Crystal record: PdRuGe (P63/mmc)

This crystal was derived from PtNiGe (P63/mmc; itself made from Ni2Ge by substitution) by replacing Pt by Ir, then replacing Ir by Pd, then replacing Ni by Ru.

Method
The geometry is from PBEsol (VASP, 500 eV cutoff) under symmetry constraints. Values from the machine-learned potential MACE-MPA-0 follow a separate relaxation.

Computing times, on virtual CPUs of a shared server
Method | k-points | One run
PBEsol (VASP) | 11×11×8 | 2 min on 1 CPU
MACE-MPA-0 | n/a | under 1 s on 1 CPU
One run is the wall time to compute the 6-atom cell from scratch, at fixed geometry with those k-points, plus any analysis of its bands, orbitals and charges, which differs between methods.

A machine-learned potential finds that this structure, once disturbed, distorts and gains at least 139 meV per atom. The density of states is a broadened average over interpolated bands, and can be 20% or more from the value at the Fermi level itself.

Properties
Method | Formation energy (eV/atom) | Volume per atom (Å³) | Density of states at E_F (states/eV per atom)
PBEsol | −0.113 | 14.07 | 0.78
MACE-MPA-0 | −0.126 | 14.25 | n/a

It has no band gap in PBEsol, and the states at the Fermi level are mainly Ru d.

Stability
At 0 K, MACE-MPA-0 finds almost no stiffness against one strain.

Structure
data_PdRuGe
_symmetry_space_group_name_H-M 'P63/mmc'
_symmetry_Int_Tables_number 194
_cell_length_a 4.223
_cell_length_b 4.223
_cell_length_c 5.464
_cell_angle_alpha 90
_cell_angle_beta 90
_cell_angle_gamma 120
loop_
_atom_site_label
_atom_site_fract_x
_atom_site_fract_y
_atom_site_fract_z
Ru1 0 0 0
Ge1 0.3333 0.6667 0.25
Pd1 0.6667 0.3333 0.25